Relaxed structures: ZnSiO3

One point defect at a time was put into ZnSiO3: O vacancy (2-fold site); Zn-on-Si antisite; Zn vacancy. The perfect cell has 30 atoms. Its lattice was held, and the atoms relaxed.

ZnSiO3 (C2/m), relaxed in PBE:
{"group": "C2/m", "cell": {"a": 17.504, "b": 2.9, "c": 5.442, "beta": 93.85}, "sites": [["O", "4i", 0.0761, 0.5, 0.7638], ["O", "4i", 0.1624, 0, 0.0854], ["O", "4i", 0.1889, 0, 0.5985], ["Si", "4i", 0.1234, 0, 0.8055], ["Zn", "4i", 0.1926, 0.5, 0.317]]}

A neutral O vacancy (2-fold site) in ZnSiO3 (C2/m), 30-atom cell, relaxed in PBE:
29
Lattice="-0.993 2.8999 5.3507 0.993 5.7999 -5.3507 -8.6931 -1.45 -1.015" pbc="T T T"
O -4.981 4.325 -5.572
Si -1.337 5.799 -4.565
Zn -4.648 5.797 -4.302
O -0.553 4.35 -4.246
O -2.682 5.797 -3.594
O -5.005 1.445 -2.774
O -5.008 4.378 -2.777
Zn -3.031 1.449 -2.091
O -7.112 2.923 -2.127
Zn -3.026 4.352 -2.087
Si -6.359 1.45 -1.807
Si -6.363 4.429 -1.802
O -2.736 2.898 -0.788
O -2.725 5.803 -0.79
O -5.957 1.454 -0.228
O -5.993 4.372 -0.212
Si -2.343 2.9 0.79
Si -2.336 5.8 0.79
O -1.554 1.452 1.115
Zn -5.686 2.902 1.074
O -1.56 4.348 1.111
Zn -5.68 5.801 1.109
O -3.689 2.898 1.76
O -3.678 5.805 1.765
O -6.006 1.426 2.56
O -8.108 2.877 3.23
Zn -4.036 1.449 3.257
Si -7.355 1.37 3.543
O -3.714 2.898 4.558

A neutral Zn-on-Si antisite in ZnSiO3 (C2/m), 30-atom cell, spin-polarized, relaxed in PBE:
30
Lattice="-0.993 2.8999 5.3507 0.993 5.7999 -5.3507 -8.6931 -1.45 -1.015" pbc="T T T"
O -4.967 4.359 -5.574
Zn -1.002 5.793 -4.506
Zn -4.583 5.802 -4.282
O -2.73 2.901 -3.558
O -2.733 5.803 -3.435
O -5.054 1.452 -2.794
O -5.058 4.335 -2.776
Zn -3.041 1.443 -2.133
O -7.174 2.896 -2.098
Zn -3.042 4.372 -2.092
O -7.164 5.804 -2.099
Si -6.391 1.446 -1.8
Si -6.394 4.35 -1.795
O -2.826 2.909 -0.823
O -2.886 5.83 -0.747
O -5.952 1.441 -0.232
O -5.989 4.349 -0.213
Si -2.34 2.918 0.755
Si -2.352 5.791 0.817
O -1.35 1.71 1.123
Zn -5.762 2.887 1.081
O -1.61 4.35 1.07
Zn -5.736 5.811 1.08
O -1.351 6.987 1.188
O -3.739 2.872 1.69
O -6.039 1.462 2.558
Zn -3.93 1.445 3.203
O -8.158 2.898 3.237
Si -7.367 1.451 3.548
O -3.674 2.882 4.383

A neutral Zn vacancy in ZnSiO3 (C2/m), 30-atom cell, spin-polarized, relaxed in PBE:
29
Lattice="-0.993 2.8999 5.3507 0.993 5.7999 -5.3507 -8.6931 -1.45 -1.015" pbc="T T T"
Si -1.357 5.813 -4.593
O -0.615 4.356 -4.246
Zn -4.676 5.773 -4.207
O -2.73 5.936 -3.727
O -5.243 4.345 -2.939
O -5.034 1.447 -2.77
Zn -2.925 1.565 -2.102
Zn -2.902 7.148 -2.137
O -7.181 2.874 -2.01
O -7.183 5.829 -2.023
Si -6.358 1.447 -1.758
Si -6.408 4.351 -1.791
O -2.689 5.802 -0.824
O -2.829 2.89 -0.747
O -5.92 1.435 -0.18
O -5.946 4.362 -0.211
O -5.842 7.255 -0.227
Si -2.324 2.895 0.788
Si -2.356 5.786 0.767
O -1.523 1.446 1.085
Zn -5.628 2.913 1.093
O -1.535 4.343 1.086
Zn -5.651 5.816 1.127
O -3.716 5.672 1.672
O -3.645 2.907 1.842
O -6.023 1.451 2.553
O -8.131 2.896 3.295
Si -7.339 1.451 3.571
O -3.653 2.895 4.471
